Relaxed structures: Ba5Bi3

In Ba5Bi3, every Ba atom was replaced by Ca, Sr, La or Eu. Each began in the structure of Ba5Bi3, and the atoms and the lattice relaxed within its symmetry.

Ca5Bi3 (P63/mcm), held on the lattice of Ba5Bi3, relaxed in PBEsol (VASP):
{"group": "P6_3/mcm", "cell": {"a": 10.183, "c": 7.76}, "sites": [["Bi", "6g", 0, 0.3715, 0.25], ["Ca", "4d", "1/3", "2/3", 0], ["Ca", "6g", 0, 0.2983, 0.75]]}
